Computed properties of Ga2B4As3Sb3 (P3m1)

The starting structure is that of BAs (F-43m), with 1/3 of the B replaced by Ga and 1/2 of the As replaced by Sb in one ordered arrangement.

r2SCAN: meta-GGA DFT (VASP), gave the structure
G0W0@HSE06: many-body GW (VASP), at the r2SCAN geometry
PBEsol: plane-wave DFT (VASP), relaxed for itself

Computing times, on virtual CPUs of a shared Intel Xeon server
Method | k-points | One run
r2SCAN (VASP) | 8×8×2 | not given
r2SCAN (GPAW) | 8×8×2 | 10 min on 8 CPUs
PBEsol (VASP) | 8×8×2 | not given
r2SCAN+rVV10 (VASP) | 8×8×2 | not given
MN15-L (VASP) | 8×8×2 | not given
B3PW91 (VASP) | 5×5×1 | not given
HSE06 (VASP) | 4×4×1 | not given
G0W0@HSE06 (VASP) | 4×4×1 | not given
evGW0@r2SCAN (VASP) | 4×4×1 | not given
One run is the wall time to compute the 12-atom cell from scratch, at fixed geometry with those k-points, plus any analysis of its bands, orbitals and charges, which differs between methods. Semilocal runs correct the energies, forces and stresses of HSE06 (VASP) for a coarse k-mesh, and a single run's time leaves them out.

The G0W0@HSE06 gap is rough, as its basis and k-mesh aren't fully converged. Spin-orbit coupling is left out of the properties listed below, though the crystal holds Sb.

Property | Method and value
Band gap (eV) | r2SCAN gives 0.37, G0W0@HSE06 gives 1.12, PBEsol gives 0.15
Formation energy (eV/atom) | r2SCAN gives 0.080, PBEsol gives 0.163
Volume per atom (Å³) | r2SCAN gives 18.92, PBEsol gives 18.72
Bulk modulus (GPa) | r2SCAN gives 94, PBEsol gives 93

In r2SCAN the gap is direct; the conduction edge is mainly B s and As s. The self-consistent evGW0@r2SCAN in the program VASP gives a band gap of 0.99 eV.

At 0 K, PBEsol finds no imaginary vibration at the zone centre. In r2SCAN it is unstable against its elements.

Trigonal, P3m1 (No. 156), with a = 3.758 Å, c = 18.571 Å
B 1c (2/3, 1/3, 0.6963), 1b (1/3, 2/3, 0.5497), 1a (0, 0, 0.3864), 1c (2/3, 1/3, 0.2234)
Ga 1a (0, 0, 0.8584), 1b (1/3, 2/3, 0.0400)
As 1a (0, 0, 0.9890), 1c (2/3, 1/3, 0.8078), 1b (1/3, 2/3, 0.6611)
Sb 1a (0, 0, 0.5091), 1c (2/3, 1/3, 0.3462), 1b (1/3, 2/3, 0.1826)